Computed properties of In5GaP6 (C222)

In5GaP6 was modelled from In5GaSb6 (C222; itself made from InSb by substitution) by replacing Sb by P.

r2SCAN: meta-GGA DFT (our DFT code), gave the structure
HSE06: hybrid DFT (VASP), at the r2SCAN geometry

Computing times, on virtual CPUs of a shared AMD EPYC server
Method | k-points | One run
r2SCAN (our DFT code) | 4×4×4 | 62 s on 1 CPU
r2SCAN+D3(BJ) (our DFT code) | 4×4×4 | 32 s on 1 CPU
PBE0 (VASP) | 2×2×2 | not given
HSE06 (VASP) | 2×2×2 | not given
One run is the wall time to compute the 12-atom cell from scratch, at fixed geometry with those k-points, plus any analysis of its bands, orbitals and charges, which differs between methods.

The formation energy's elemental references include orthorhombic P. For the thermal conductivity, force constants were fitted to randomly displaced supercells, with k-meshes of their own, for the phonons' Boltzmann equation with three-phonon, four-phonon and isotope scattering. The crystal is perfect, ordered and at its 0 K volume, and conduction and scattering by electrons are left out. With r2SCAN or PBEsol, half of about 90 measured crystals came within a fifth and nine in ten within a factor of 2, not counting the softest and most anharmonic, for which no value is given. A random alloy can conduct several times less than an ordered one, and tens of times less if its masses differ widely. A learned potential lacks long-range dipole forces, and is typically 10 to 25% from DFT.

data_In5GaP6
_symmetry_space_group_name_H-M 'C222'
_symmetry_Int_Tables_number 21
_cell_length_a 5.83
_cell_length_b 17.483
_cell_length_c 5.831
_cell_angle_alpha 90
_cell_angle_beta 90
_cell_angle_gamma 90
loop_
_atom_site_label
_atom_site_fract_x
_atom_site_fract_y
_atom_site_fract_z
Ga1 0 0.5 0
In1 0 0.1654 0
In2 0 0.3366 0.5
In3 0 0 0.5
P1 0.2616 0.0786 0.2367
P2 0.25 0.25 0.7455

At 0 K, r2SCAN finds no imaginary vibration at the zone centre.

Method | Band gap (eV) | Formation energy (eV/atom) | Volume per atom (Å³) | Mean lattice thermal conductivity at 300 K (W/(m K))
r2SCAN | 1.16 | −0.391 | 24.76 | 40.2
HSE06 | 1.54 | n/a | n/a | n/a

In r2SCAN the gap is direct; the valence edge is mainly P p; the conduction edge is mainly In s and P s. Local-orbital LDA in the program CP2K disagrees on the band gap, giving 0.45 eV. PBE0 typically makes a semiconductor's gap 0.5 eV too wide. The hybrid PBE0 in the program VASP disagrees on the band gap, giving 2.12 eV.